MnAg2Ga (P4/mmm)

MnAg2Ga was derived from MnCu2Ga (Fm-3m) by relaxing it anew from a structure of space group P4/mmm, then replacing Cu by Ag.

Method
PBEsol: plane-wave DFT (Quantum ESPRESSO), gave the structure
PET-OMat-S: machine-learned potential, relaxed for itself
r2SCAN: meta-GGA DFT (VASP), at the PBEsol geometry
mTASK: meta-GGA DFT (VASP), at the PBEsol geometry

Computing times, on virtual CPUs of a shared Intel Xeon server
Method | k-points | One run
PBEsol (Quantum ESPRESSO) | 10×10×5 | 3.9 min on 16 CPUs
r2SCAN (VASP) | 10×10×5 | not given
mTASK (VASP) | 10×10×5 | not given
PET-OMat-S | n/a | under 1 s on 1 CPU
PBEsol+DMFT (w2dynamics) | 12×12×12 | not given
One run is the wall time to compute the 8-atom cell from scratch, at fixed geometry with those k-points, plus any analysis of its bands, orbitals and charges, which differs between methods. DMFT's k-points and times are for primitive cells, which can have fewer atoms, and one run covers its bands and all the iterations of its loop.

The formation energy's elemental references include antiferromagnetic fcc Mn. mTASK is a more strongly nonlocal form of the meta-GGA TASK, made for the gaps of low-dimensional materials. The density of states is a broadened average over interpolated bands, and can be 20% or more from the value at the Fermi level itself. Bulk MnAg2Ga was computed with one antiparallel order, which can lower its symmetry. At its relaxed geometry under PBEsol, the parallel order ends about 170 meV per magnetic atom higher, and no other order was tried.

Properties
Formation energy (eV/atom): PBEsol gives 0.075, PET-OMat-S gives 0.083
Volume per atom (Å³): PBEsol gives 15.45, PET-OMat-S gives 16.53
Bulk modulus (GPa): PET-OMat-S gives 84
Density of states within 0.4 eV of E_F (states/eV per atom): PBEsol gives 0.43, r2SCAN gives 0.32, mTASK gives 0.30

It has no band gap in PBEsol. Dynamical mean-field theory (PBEsol+DMFT in w2dynamics; U = 6 eV and J = 0.76 eV on Mn d) describes the paramagnet at 600 K. Such results depend on U and J. The paramagnet is a bad metal, in which d electrons of Mn scatter too strongly to form quasiparticles, so it has no mass enhancement. It has unscreened d moments of up to 3.5 μB.

Stability
At 0 K, PET-OMat-S finds no imaginary vibration in a supercell of 32 atoms. In PBEsol it is unstable against its elements.

Structure
data_MnAg2Ga
_symmetry_space_group_name_H-M 'P4/mmm'
_symmetry_Int_Tables_number 123
_cell_length_a 3.887
_cell_length_b 3.887
_cell_length_c 4.09
_cell_angle_alpha 90
_cell_angle_beta 90
_cell_angle_gamma 90
loop_
_atom_site_label
_atom_site_fract_x
_atom_site_fract_y
_atom_site_fract_z
Mn1 0 0 0
Ag1 0 0.5 0.5
Ga1 0.5 0.5 0